Relaxed structures: LiPb

The Li and Pb atoms of LiPb were arranged in different patterns on the sites that they share. All patterns used one cell of 8 atoms, and the atoms and the lattice relaxed.

LiPb (Amm2), relaxed in PBEsol (GPAW):
{"group": "Amm2", "cell": {"a": 4.684, "b": 3.401, "c": 5.748}, "sites": [["Li", "2a", 0, 0, 0.9977], ["Pb", "2b", 0.5, 0, 0.3356]]}

LiPb (Fdd2), relaxed in PBEsol (GPAW):
{"group": "Fdd2", "cell": {"a": 10.659, "b": 11.468, "c": 6.011}, "sites": [["Li", "16b", 0.1209, 0.3361, 0.5406], ["Pb", "16b", 0.1063, 0.3235, 0.0428]]}

LiPb (Pmmn), relaxed in PBEsol (GPAW):
{"group": "Pmmn", "origin": 2, "cell": {"a": 3.362, "b": 5.405, "c": 5.074}, "sites": [["Li", "2a", 0.25, 0.25, 0.1002], ["Pb", "2b", 0.25, 0.75, 0.395]]}
